Relaxed structures: AlCu

A uniaxial stress strained AlCu along [1-100]. Positive strain is tensile. The atoms and the rest of the lattice relaxed, so that the only stress is the imposed one.

AlCu (P-6m2), relaxed in PBEsol (SIESTA):
{"group": "P-6m2", "cell": {"a": 2.744, "c": 4.069}, "sites": [["Al", "1f", "2/3", "1/3", 0.5], ["Cu", "1c", "1/3", "2/3", 0]]}

AlCu (P-6m2), -1% uniaxial strain along [1-100], relaxed in PBE (VASP):
{"group": "Amm2", "cell": {"a": 4.071, "b": 2.809, "c": 4.797}, "sites": [["Al", "2b", 0.5, 0, 0.6672], ["Cu", "2a", 0, 0, 0.3328]]}

AlCu (P-6m2), -1% uniaxial strain along [1-100], relaxed in LDA (Quantum ESPRESSO) (doubtful):
{"group": "Amm2", "cell": {"a": 3.963, "b": 2.742, "c": 4.689}, "sites": [["Al", "2b", 0.5, 0, 0.6672], ["Cu", "2a", 0, 0, 0.3328]]}

AlCu (P-6m2), -1% uniaxial strain along [1-100], relaxed in PBEsol (SIESTA):
{"group": "Amm2", "cell": {"a": 4.075, "b": 2.758, "c": 4.705}, "sites": [["Al", "2b", 0.5, 0, 0.6675], ["Cu", "2a", 0, 0, 0.3325]]}

AlCu (P-6m2), +1% uniaxial strain along [1-100], relaxed in PBE (VASP):
{"group": "Amm2", "cell": {"a": 4.059, "b": 2.781, "c": 4.894}, "sites": [["Al", "2b", 0.5, 0, 0.3338], ["Cu", "2a", 0, 0, 0.6662]]}

AlCu (P-6m2), +1% uniaxial strain along [1-100], relaxed in LDA (Quantum ESPRESSO) (doubtful):
{"group": "Amm2", "cell": {"a": 3.948, "b": 2.717, "c": 4.784}, "sites": [["Al", "2b", 0.5, 0, 0.3339], ["Cu", "2a", 0, 0, 0.6661]]}

AlCu (P-6m2), +1% uniaxial strain along [1-100], relaxed in PBEsol (SIESTA):
{"group": "Amm2", "cell": {"a": 4.063, "b": 2.73, "c": 4.8}, "sites": [["Al", "2b", 0.5, 0, 0.3339], ["Cu", "2a", 0, 0, 0.6661]]}

AlCu (P-6m2), +2% uniaxial strain along [1-100], relaxed in PBE (VASP):
{"group": "Amm2", "cell": {"a": 4.064, "b": 2.758, "c": 4.942}, "sites": [["Al", "2b", 0.5, 0, 0.3342], ["Cu", "2a", 0, 0, 0.6658]]}

AlCu (P-6m2), +2% uniaxial strain along [1-100], relaxed in LDA (Quantum ESPRESSO) (doubtful):
{"group": "Amm2", "cell": {"a": 3.95, "b": 2.708, "c": 4.831}, "sites": [["Al", "2b", 0.5, 0, 0.3342], ["Cu", "2a", 0, 0, 0.6658]]}

AlCu (P-6m2), +2% uniaxial strain along [1-100], relaxed in PBEsol (SIESTA):
{"group": "Amm2", "cell": {"a": 4.058, "b": 2.718, "c": 4.847}, "sites": [["Al", "2b", 0.5, 0, 0.3346], ["Cu", "2a", 0, 0, 0.6654]]}

AlCu (P-6m2), +2% uniaxial strain along [1-100], other dimensions held, relaxed in PBE (VASP):
{"group": "Amm2", "cell": {"a": 4.062, "b": 2.797, "c": 4.942}, "sites": [["Al", "2b", 0.5, 0, 0.3339], ["Cu", "2a", 0, 0, 0.6661]]}

AlCu (P-6m2), +2% uniaxial strain along [1-100], other dimensions held, relaxed in LDA (Quantum ESPRESSO) (doubtful):
{"group": "Amm2", "cell": {"a": 3.957, "b": 2.735, "c": 4.831}, "sites": [["Al", "2b", 0.5, 0, 0.334], ["Cu", "2a", 0, 0, 0.666]]}

AlCu (P-6m2), +2% uniaxial strain along [1-100], other dimensions held, relaxed in PBEsol (SIESTA):
{"group": "Amm2", "cell": {"a": 4.069, "b": 2.744, "c": 4.847}, "sites": [["Al", "2b", 0.5, 0, 0.3341], ["Cu", "2a", 0, 0, 0.6659]]}
